Relaxed structures: MgHfZr2

In MgHfZr2 at 8 GPa, every Zr atom was replaced by Ti, Y or Nb. Each began in the structure of MgHfZr2, and the atoms and the lattice relaxed at 8 GPa within its symmetry.

MgHfTi2 (Pmm2), at 8 GPa, relaxed in PBEsol (VASP):
{"group": "Pmm2", "cell": {"a": 2.871, "b": 4.715, "c": 5.157}, "sites": [["Hf", "1b", 0, 0.5, 0.6637], ["Mg", "1d", 0.5, 0.5, 0.1714], ["Ti", "1a", 0, 0, 0.9954], ["Ti", "1c", 0.5, 0, 0.5028]]}

MgHfY2 (Pmm2), at 8 GPa, relaxed in PBEsol (VASP):
{"group": "Pmm2", "cell": {"a": 3.1, "b": 5.118, "c": 5.778}, "sites": [["Hf", "1b", 0, 0.5, 0.6678], ["Mg", "1d", 0.5, 0.5, 0.1821], ["Y", "1a", 0, 0, 0.9854], ["Y", "1c", 0.5, 0, 0.498]]}

MgHfNb2 (Pmm2), at 8 GPa, relaxed in PBEsol (VASP):
{"group": "Pmm2", "cell": {"a": 2.864, "b": 4.867, "c": 5.16}, "sites": [["Hf", "1b", 0, 0.5, 0.6637], ["Mg", "1d", 0.5, 0.5, 0.1677], ["Nb", "1a", 0, 0, 0.9994], ["Nb", "1c", 0.5, 0, 0.5025]]}
